Relaxed structures: Ba2PbSnF8

In Ba2PbSnF8, every Ba atom was replaced by Ca or Sr. Each began in the structure of Ba2PbSnF8, and the atoms and the lattice relaxed within its symmetry.

Ba2PbSnF8 (P4mm), unstable to distortion according to a learned potential, relaxed in PBE+D3(BJ) (VASP):
{"group": "P4mm", "cell": {"a": 4.483, "c": 10.538}, "sites": [["Ba", "1a", 0, 0, 0.6258], ["Ba", "1b", 0.5, 0.5, 0.3621], ["F", "1a", 0, 0, 0.3234], ["F", "1b", 0.5, 0.5, 0.6835], ["F", "2c", 0, 0.5, 0.1797], ["F", "2c", 0, 0.5, 0.5008], ["F", "2c", 0, 0.5, 0.8268], ["Pb", "1a", 0, 0, 0.1113], ["Sn", "1b", 0.5, 0.5, 0.8792]]}

Ba2PbSnF8 (P4mm), unstable to distortion according to a learned potential, relaxed in LDA (SIESTA):
{"group": "P4mm", "cell": {"a": 4.392, "c": 10.036}, "sites": [["Ba", "1a", 0, 0, 0.6293], ["Ba", "1b", 0.5, 0.5, 0.3604], ["F", "1a", 0, 0, 0.3253], ["F", "1b", 0.5, 0.5, 0.6812], ["F", "2c", 0, 0.5, 0.1785], ["F", "2c", 0, 0.5, 0.501], ["F", "2c", 0, 0.5, 0.8276], ["Pb", "1a", 0, 0, 0.1037], ["Sn", "1b", 0.5, 0.5, 0.8859]]}

Ca2PbSnF8 (P4mm), unstable to distortion according to a learned potential, relaxed in LDA (SIESTA):
{"group": "P4mm", "cell": {"a": 4.229, "c": 9.508}, "sites": [["Ca", "1a", 0, 0, 0.5917], ["Ca", "1b", 0.5, 0.5, 0.3931], ["F", "1a", 0, 0, 0.3534], ["F", "1b", 0.5, 0.5, 0.6526], ["F", "2c", 0, 0.5, 0.2106], ["F", "2c", 0, 0.5, 0.5013], ["F", "2c", 0, 0.5, 0.7995], ["Pb", "1a", 0, 0, 0.1174], ["Sn", "1b", 0.5, 0.5, 0.869]]}

Sr2PbSnF8 (P4mm), unstable to distortion according to a learned potential, relaxed in PBE+D3(BJ) (VASP):
{"group": "P4mm", "cell": {"a": 4.417, "c": 10.065}, "sites": [["F", "1a", 0, 0, 0.3404], ["F", "1b", 0.5, 0.5, 0.6671], ["F", "2c", 0, 0.5, 0.1955], ["F", "2c", 0, 0.5, 0.5005], ["F", "2c", 0, 0.5, 0.8133], ["Pb", "1a", 0, 0, 0.1184], ["Sn", "1b", 0.5, 0.5, 0.8712], ["Sr", "1a", 0, 0, 0.6077], ["Sr", "1b", 0.5, 0.5, 0.3767]]}

Sr2PbSnF8 (P4mm), unstable to distortion according to a learned potential, relaxed in LDA (SIESTA):
{"group": "P4mm", "cell": {"a": 4.311, "c": 9.66}, "sites": [["F", "1a", 0, 0, 0.3421], ["F", "1b", 0.5, 0.5, 0.6644], ["F", "2c", 0, 0.5, 0.1969], ["F", "2c", 0, 0.5, 0.501], ["F", "2c", 0, 0.5, 0.8111], ["Pb", "1a", 0, 0, 0.1121], ["Sn", "1b", 0.5, 0.5, 0.8763], ["Sr", "1a", 0, 0, 0.6112], ["Sr", "1b", 0.5, 0.5, 0.3761]]}

Sr2PbSnF8 (P4mm), held on the lattice of Ba2PbSnF8, relaxed in PBE+D3(BJ) (VASP):
{"group": "P4mm", "cell": {"a": 4.483, "c": 10.538}, "sites": [["F", "1a", 0, 0, 0.349], ["F", "1b", 0.5, 0.5, 0.6574], ["F", "2c", 0, 0.5, 0.2077], ["F", "2c", 0, 0.5, 0.5006], ["F", "2c", 0, 0.5, 0.7992], ["Pb", "1a", 0, 0, 0.1379], ["Sn", "1b", 0.5, 0.5, 0.8526], ["Sr", "1a", 0, 0, 0.6021], ["Sr", "1b", 0.5, 0.5, 0.386]]}

Sr2PbSnF8 (P4mm), held on the lattice of Ba2PbSnF8, relaxed in LDA (SIESTA):
{"group": "P4mm", "cell": {"a": 4.392, "c": 10.037}, "sites": [["F", "1a", 0, 0, 0.3507], ["F", "1b", 0.5, 0.5, 0.6547], ["F", "2c", 0, 0.5, 0.2078], ["F", "2c", 0, 0.5, 0.501], ["F", "2c", 0, 0.5, 0.7989], ["Pb", "1a", 0, 0, 0.1307], ["Sn", "1b", 0.5, 0.5, 0.8586], ["Sr", "1a", 0, 0, 0.6052], ["Sr", "1b", 0.5, 0.5, 0.3846]]}
